Crystal record: NaCrTe2 (R-3m)

This crystal was derived from NaYbSe2 (R-3m) by replacing Yb by Cr, then replacing Se by Te.

Method
The geometry is from PBE (VASP, 500 eV cutoff) under symmetry constraints. Single-point runs followed with r2SCAN (VASP). Values from the machine-learned potential SevenNet-0 follow a separate relaxation.

Computing times, on virtual CPUs of a shared server
Method | k-points | One run
PBE (VASP) | 10×10×10 | 4.9 min on 1 CPU
r2SCAN (VASP) | 10×10×10 | 6.7 min on 2 CPUs
SevenNet-0 | n/a | under 1 s on 1 CPU
One run is the wall time to compute the 4-atom cell from scratch, at fixed geometry with those k-points, plus any analysis of its bands, orbitals and charges, which differs between methods.

Spin-orbit coupling is left out of the properties listed below, though the crystal holds Te. Bulk NaCrTe2 was computed with parallel spins. At its relaxed geometry under PBE, the lower of two antiparallel starts ends within 15 meV per magnetic atom, so the true order is left open.

Structure
The crystal is trigonal, R-3m (No. 166, hexagonal axes), with a = 4.077 Å, c = 22.192 Å. Its sites are Na 3a (0, 0, 0); Te 6c (0, 0, 0.2326); Cr 3b (0, 0, 1/2). Na has 6 Te at 3.25 Å; Cr has 6 Te at 2.77 Å.

Properties
Property | PBE | SevenNet-0 | r2SCAN
Band gap (eV) | 0.15 | n/a | 0.23
Formation energy (eV/atom) | −0.500 | −0.576 | n/a
Spin moment per atom (μB) | 0.75 | n/a | 0.75
Volume per atom (Å³) | 26.62 | 26.63 | n/a
Bulk modulus (GPa) | n/a | 34 | n/a

The PBE gap is so narrow that the bands may be crossed or inverted.

Stability
At 0 K, SevenNet-0 finds no imaginary vibration in a supercell of 16 atoms.